Relaxed structures: ZnSnP2

In ZnSnP2, one Zn atom in 10 was replaced by Sc, Zr or Rh. All runs used one cell of 40 atoms, in which the atoms and the lattice relaxed.

Sc substituting for Zn in ZnSnP2 (I-42d), 1 in 10, relaxed in r2SCAN:
{"group": "I-4", "cell": {"a": 12.72, "c": 11.381}, "sites": [["P", "8g", 0.0388, 0.8556, 0.3736], ["P", "8g", 0.0457, 0.3415, 0.1257], ["P", "8g", 0.0569, 0.3496, 0.6174], ["P", "8g", 0.06, 0.8457, 0.8761], ["P", "8g", 0.2424, 0.2546, 0.3736], ["Sc", "2d", 0, 0.5, 0.75], ["Sn", "2a", 0, 0, 0], ["Sn", "2c", 0, 0.5, 0.25], ["Sn", "8g", 0.099, 0.1962, 0.7513], ["Sn", "8g", 0.1021, 0.7024, 0.4965], ["Zn", "2b", 0, 0, 0.5], ["Zn", "8g", 0.0998, 0.7029, 0.0036], ["Zn", "8g", 0.1011, 0.2008, 0.2495]]}

Sc substituting for Zn in ZnSnP2 (I-42d), 1 in 10, relaxed in PBEsol:
{"group": "I-4", "cell": {"a": 12.652, "c": 11.333}, "sites": [["P", "8g", 0.0378, 0.8563, 0.3735], ["P", "8g", 0.0451, 0.3404, 0.1258], ["P", "8g", 0.0575, 0.3504, 0.617], ["P", "8g", 0.0612, 0.8452, 0.8761], ["P", "8g", 0.2412, 0.2551, 0.3736], ["Sc", "2d", 0, 0.5, 0.75], ["Sn", "2a", 0, 0, 0], ["Sn", "2c", 0, 0.5, 0.25], ["Sn", "8g", 0.099, 0.1963, 0.7514], ["Sn", "8g", 0.1024, 0.7025, 0.4963], ["Zn", "2b", 0, 0, 0.5], ["Zn", "8g", 0.0997, 0.7029, 0.0035], ["Zn", "8g", 0.1011, 0.2008, 0.2495]]}

Sc substituting for Zn in ZnSnP2 (I-42d), 1 in 10, relaxed in r2SCAN+D3(BJ):
{"group": "I-4", "cell": {"a": 12.654, "c": 11.317}, "sites": [["P", "8g", 0.0387, 0.8557, 0.3736], ["P", "8g", 0.0455, 0.3412, 0.1258], ["P", "8g", 0.0571, 0.3498, 0.6169], ["P", "8g", 0.0604, 0.8457, 0.8762], ["P", "8g", 0.2424, 0.2544, 0.3735], ["Sc", "2d", 0, 0.5, 0.75], ["Sn", "2a", 0, 0, 0], ["Sn", "2c", 0, 0.5, 0.25], ["Sn", "8g", 0.0987, 0.1964, 0.7513], ["Sn", "8g", 0.1022, 0.7023, 0.4963], ["Zn", "2b", 0, 0, 0.5], ["Zn", "8g", 0.0999, 0.7031, 0.0038], ["Zn", "8g", 0.1011, 0.2008, 0.2496]]}

Sc substituting for Zn in ZnSnP2 (I-42d), 1 in 10, relaxed in HSE06:
{"group": "I-4", "cell": {"a": 12.758, "c": 11.396}, "sites": [["P", "8g", 0.0403, 0.8543, 0.374], ["P", "8g", 0.0468, 0.3433, 0.1253], ["P", "8g", 0.0557, 0.3487, 0.6186], ["P", "8g", 0.0583, 0.8468, 0.876], ["P", "8g", 0.2436, 0.2541, 0.3742], ["Sc", "2d", 0, 0.5, 0.75], ["Sn", "2a", 0, 0, 0], ["Sn", "2c", 0, 0.5, 0.25], ["Sn", "8g", 0.0995, 0.196, 0.7515], ["Sn", "8g", 0.1021, 0.7024, 0.4971], ["Zn", "2b", 0, 0, 0.5], ["Zn", "8g", 0.0993, 0.7025, 0.0028], ["Zn", "8g", 0.1012, 0.201, 0.2495]]}

Zr substituting for Zn in ZnSnP2 (I-42d), 1 in 10, spin-polarized, relaxed in r2SCAN:
{"group": "I-4", "cell": {"a": 12.713, "c": 11.389}, "sites": [["P", "8g", 0.0389, 0.8559, 0.3726], ["P", "8g", 0.0463, 0.3417, 0.1258], ["P", "8g", 0.0571, 0.35, 0.6175], ["P", "8g", 0.0599, 0.8458, 0.8766], ["P", "8g", 0.2427, 0.2541, 0.374], ["Sn", "2a", 0, 0, 0], ["Sn", "2c", 0, 0.5, 0.25], ["Sn", "8g", 0.0988, 0.1965, 0.7514], ["Sn", "8g", 0.1013, 0.7031, 0.496], ["Zn", "2b", 0, 0, 0.5], ["Zn", "8g", 0.1, 0.7027, 0.0041], ["Zn", "8g", 0.1017, 0.2007, 0.2493], ["Zr", "2d", 0, 0.5, 0.75]]}

Zr substituting for Zn in ZnSnP2 (I-42d), 1 in 10, spin-polarized, relaxed in PBEsol:
{"group": "I-4", "cell": {"a": 12.649, "c": 11.345}, "sites": [["P", "8g", 0.0377, 0.8564, 0.373], ["P", "8g", 0.0454, 0.3405, 0.1259], ["P", "8g", 0.0577, 0.3514, 0.618], ["P", "8g", 0.0612, 0.8454, 0.8765], ["P", "8g", 0.2412, 0.2548, 0.3741], ["Sn", "2a", 0, 0, 0], ["Sn", "2c", 0, 0.5, 0.25], ["Sn", "8g", 0.0991, 0.1962, 0.7518], ["Sn", "8g", 0.1017, 0.7027, 0.496], ["Zn", "2b", 0, 0, 0.5], ["Zn", "8g", 0.0996, 0.7031, 0.0039], ["Zn", "8g", 0.1014, 0.2008, 0.2494], ["Zr", "2d", 0, 0.5, 0.75]]}

Zr substituting for Zn in ZnSnP2 (I-42d), 1 in 10, spin-polarized, relaxed in r2SCAN+D3(BJ):
{"group": "I-4", "cell": {"a": 12.647, "c": 11.331}, "sites": [["P", "8g", 0.0386, 0.8561, 0.3725], ["P", "8g", 0.0462, 0.3415, 0.1258], ["P", "8g", 0.0573, 0.35, 0.6171], ["P", "8g", 0.0602, 0.8457, 0.8767], ["P", "8g", 0.2426, 0.2541, 0.3739], ["Sn", "2a", 0, 0, 0], ["Sn", "2c", 0, 0.5, 0.25], ["Sn", "8g", 0.0987, 0.1965, 0.7514], ["Sn", "8g", 0.1014, 0.7032, 0.4958], ["Zn", "2b", 0, 0, 0.5], ["Zn", "8g", 0.1, 0.7028, 0.0042], ["Zn", "8g", 0.1017, 0.2008, 0.2493], ["Zr", "2d", 0, 0.5, 0.75]]}

Zr substituting for Zn in ZnSnP2 (I-42d), 1 in 10, spin-polarized, relaxed in HISS:
{"group": "I-4", "cell": {"a": 12.679, "c": 11.329}, "sites": [["P", "8g", 0.0409, 0.8547, 0.3725], ["P", "8g", 0.0474, 0.3439, 0.1255], ["P", "8g", 0.0558, 0.3474, 0.6171], ["P", "8g", 0.0577, 0.8468, 0.8765], ["P", "8g", 0.245, 0.253, 0.3739], ["Sn", "2a", 0, 0, 0], ["Sn", "2c", 0, 0.5, 0.25], ["Sn", "8g", 0.0987, 0.1966, 0.751], ["Sn", "8g", 0.1012, 0.7031, 0.4962], ["Zn", "2b", 0, 0, 0.5], ["Zn", "8g", 0.1002, 0.7023, 0.0038], ["Zn", "8g", 0.1018, 0.2009, 0.2493], ["Zr", "2d", 0, 0.5, 0.75]]}

Zr substituting for Zn in ZnSnP2 (I-42d), 1 in 10, spin-polarized, relaxed in HSE06:
{"group": "I-4", "cell": {"a": 12.751, "c": 11.4}, "sites": [["P", "8g", 0.0407, 0.8549, 0.3726], ["P", "8g", 0.0472, 0.3434, 0.1256], ["P", "8g", 0.0558, 0.3489, 0.6184], ["P", "8g", 0.0581, 0.8466, 0.8764], ["P", "8g", 0.2442, 0.2534, 0.3743], ["Sn", "2a", 0, 0, 0], ["Sn", "2c", 0, 0.5, 0.25], ["Sn", "8g", 0.099, 0.1967, 0.7514], ["Sn", "8g", 0.1011, 0.703, 0.4963], ["Zn", "2b", 0, 0, 0.5], ["Zn", "8g", 0.0999, 0.7023, 0.0035], ["Zn", "8g", 0.1016, 0.2008, 0.2494], ["Zr", "2d", 0, 0.5, 0.75]]}

Rh substituting for Zn in ZnSnP2 (I-42d), 1 in 10, relaxed in r2SCAN:
{"group": "I-4", "cell": {"a": 12.55, "c": 11.42}, "sites": [["P", "8g", 0.0442, 0.8562, 0.374], ["P", "8g", 0.0454, 0.3398, 0.1274], ["P", "8g", 0.053, 0.3698, 0.624], ["P", "8g", 0.0582, 0.8443, 0.8756], ["P", "8g", 0.2407, 0.2515, 0.3758], ["Rh", "2d", 0, 0.5, 0.75], ["Sn", "2a", 0, 0, 0], ["Sn", "2c", 0, 0.5, 0.25], ["Sn", "8g", 0.0987, 0.6989, 0.4973], ["Sn", "8g", 0.0994, 0.2064, 0.7496], ["Zn", "2b", 0, 0, 0.5], ["Zn", "8g", 0.0992, 0.1969, 0.251], ["Zn", "8g", 0.0996, 0.7007, 0.0027]]}

Rh substituting for Zn in ZnSnP2 (I-42d), 1 in 10, relaxed in PBEsol:
{"group": "I-4", "cell": {"a": 12.508, "c": 11.362}, "sites": [["P", "8g", 0.042, 0.8568, 0.3735], ["P", "8g", 0.045, 0.3391, 0.1267], ["P", "8g", 0.054, 0.3703, 0.6249], ["P", "8g", 0.0595, 0.8435, 0.8757], ["P", "8g", 0.2399, 0.252, 0.3755], ["Rh", "2d", 0, 0.5, 0.75], ["Sn", "2a", 0, 0, 0], ["Sn", "2c", 0, 0.5, 0.25], ["Sn", "8g", 0.0979, 0.6994, 0.4979], ["Sn", "8g", 0.0993, 0.2056, 0.7493], ["Zn", "2b", 0, 0, 0.5], ["Zn", "8g", 0.0996, 0.1975, 0.2502], ["Zn", "8g", 0.1, 0.7006, 0.0028]]}

Rh substituting for Zn in ZnSnP2 (I-42d), 1 in 10, relaxed in r2SCAN+D3(BJ):
{"group": "I-4", "cell": {"a": 12.5, "c": 11.354}, "sites": [["P", "8g", 0.0433, 0.8564, 0.3737], ["P", "8g", 0.0453, 0.3397, 0.127], ["P", "8g", 0.0534, 0.3692, 0.624], ["P", "8g", 0.0586, 0.844, 0.8757], ["P", "8g", 0.2407, 0.2516, 0.3754], ["Rh", "2d", 0, 0.5, 0.75], ["Sn", "2a", 0, 0, 0], ["Sn", "2c", 0, 0.5, 0.25], ["Sn", "8g", 0.0985, 0.6993, 0.4975], ["Sn", "8g", 0.0992, 0.2059, 0.7494], ["Zn", "2b", 0, 0, 0.5], ["Zn", "8g", 0.0994, 0.1973, 0.2505], ["Zn", "8g", 0.1, 0.7007, 0.003]]}

Rh substituting for Zn in ZnSnP2 (I-42d), 1 in 10, relaxed in HSE06:
{"group": "I-4", "cell": {"a": 12.57, "c": 11.469}, "sites": [["P", "8g", 0.0461, 0.341, 0.1281], ["P", "8g", 0.0472, 0.8557, 0.3741], ["P", "8g", 0.0514, 0.3698, 0.623], ["P", "8g", 0.0566, 0.8449, 0.8757], ["P", "8g", 0.2425, 0.25, 0.3753], ["Rh", "2d", 0, 0.5, 0.75], ["Sn", "2a", 0, 0, 0], ["Sn", "2c", 0, 0.5, 0.25], ["Sn", "8g", 0.0987, 0.2082, 0.7495], ["Sn", "8g", 0.0992, 0.6985, 0.4967], ["Zn", "2b", 0, 0, 0.5], ["Zn", "8g", 0.0985, 0.1963, 0.2514], ["Zn", "8g", 0.0998, 0.7011, 0.0036]]}
